Relaxed structures: Sc2InN3

One point defect at a time was put into Sc2InN3: N vacancy (site 4 of 4); Sc vacancy (site 1 of 2). The perfect cell has 36 atoms. Its lattice was held, and the atoms relaxed.

Sc2InN3 (P-3m1), relaxed in PBE (VASP):
{"group": "P-3m1", "cell": {"a": 3.246, "c": 15.822}, "sites": [["In", "2d", "1/3", "2/3", 0.5873], ["N", "1a", 0, 0, 0], ["N", "1b", 0, 0, 0.5], ["N", "2d", "1/3", "2/3", 0.325], ["N", "2d", "1/3", "2/3", 0.8361], ["Sc", "2c", 0, 0, 0.2461], ["Sc", "2d", "1/3", "2/3", 0.0819]]}

A neutral N vacancy (site 4 of 4) in Sc2InN3 (P-3m1), 36-atom cell, relaxed in PBE (VASP):
{"group": "P-31m", "cell": {"a": 5.622, "c": 15.822}, "sites": [["In", "6k", 0, 0.3333, 0.4102], ["N", "1a", 0, 0, 0], ["N", "2c", "1/3", "2/3", 0], ["N", "2d", "1/3", "2/3", 0.5], ["N", "6k", 0, 0.3338, 0.6734], ["N", "6k", 0, 0.334, 0.1649], ["Sc", "2e", 0, 0, 0.2426], ["Sc", "4h", "1/3", "2/3", 0.2432], ["Sc", "6k", 0, 0.3329, 0.9193]]}

A neutral Sc vacancy (site 1 of 2) in Sc2InN3 (P-3m1), 36-atom cell, spin-polarized, relaxed in PBE (VASP):
{"group": "P31m", "cell": {"a": 5.622, "c": 15.822}, "sites": [["In", "3c", 0, 0.3243, 0.4093], ["In", "3c", 0, 0.6649, 0.5871], ["N", "1a", 0, 0, 0.4979], ["N", "1a", 0, 0, 0.9991], ["N", "2b", "1/3", "2/3", 0.503], ["N", "2b", "1/3", "2/3", 0.9966], ["N", "3c", 0, 0.3322, 0.6756], ["N", "3c", 0, 0.3599, 0.1578], ["N", "3c", 0, 0.6442, 0.3302], ["N", "3c", 0, 0.6667, 0.8357], ["Sc", "1a", 0, 0, 0.755], ["Sc", "2b", "1/3", "2/3", 0.2433], ["Sc", "2b", "1/3", "2/3", 0.755], ["Sc", "3c", 0, 0.3356, 0.9202], ["Sc", "3c", 0, 0.6757, 0.086]]}
